Orthorhombic Ni5Ga6 from first principles

The starting structure is a calculated one from the Alexandria database (agm005537864).

Method
We optimised the atoms and lattice with plane-wave r2SCAN in our DFT code, keeping the symmetry. We then ran the hybrid HSE06 (our DFT code) on the result. For comparison we relaxed it with PBEsol (our DFT code) and the machine-learned potential SevenNet-0.

Computing times, on virtual CPUs of a shared AMD EPYC server
Method | k-points | One run
r2SCAN (our DFT code) | 9×9×9 | 2.5 min on 1 CPU
r2SCAN (VASP) | 9×9×9 | not given
PBEsol (our DFT code) | 9×9×9 | 97 s on 1 CPU
r2SCAN (our DFT code, second run) | 9×9×9 | 85 s on 1 CPU
HSE06 (our DFT code) | 9×9×9 | 3.3 min on 16 CPUs
SevenNet-0 | n/a | under 1 s on 1 CPU
One run is the wall time to compute the 11-atom cell from scratch, at fixed geometry with those k-points, plus any analysis of its bands, orbitals and charges, which differs between methods.

The properties listed below are for a state with no moment on Ni. HSE06 tends to make a metal's bands too wide and its moments too large, so a GGA is often nearer to measurement. The density of states is a broadened average over interpolated bands, and can be 20% or more from the value at the Fermi level itself.

Properties
Formation energy (eV/atom): r2SCAN gives −0.371, PBEsol gives −0.414, SevenNet-0 gives −0.386
Volume per atom (Å³): r2SCAN gives 12.62, PBEsol gives 12.54, SevenNet-0 gives 13.04
Bulk modulus (GPa): PBEsol gives 158, SevenNet-0 gives 143
Density of states within 0.4 eV of E_F (states/eV per atom): r2SCAN gives 0.40, HSE06 gives 0.30, PBEsol gives 0.42
Shear modulus (GPa): PBEsol gives 59, SevenNet-0 gives 27
Debye temperature from elasticity (K): PBEsol gives 377, SevenNet-0 gives 259
Highest phonon at Γ (cm⁻¹): PBEsol gives 256, SevenNet-0 gives 248

It has no band gap in r2SCAN. It has none in HSE06 either.

Stability
At 0 K, PBEsol finds no imaginary vibration at the zone centre.

Structure
data_Ni5Ga6
_symmetry_space_group_name_H-M 'Immm'
_symmetry_Int_Tables_number 71
_cell_length_a 3.999
_cell_length_b 5.83
_cell_length_c 11.907
_cell_angle_alpha 90
_cell_angle_beta 90
_cell_angle_gamma 90
loop_
_atom_site_label
_atom_site_fract_x
_atom_site_fract_y
_atom_site_fract_z
Ni1 0 0 0
Ni2 0 0 0.3258
Ni3 0.5 0 0.1661
Ga1 0 0.2311 0.5
Ga2 0 0.2591 0.1603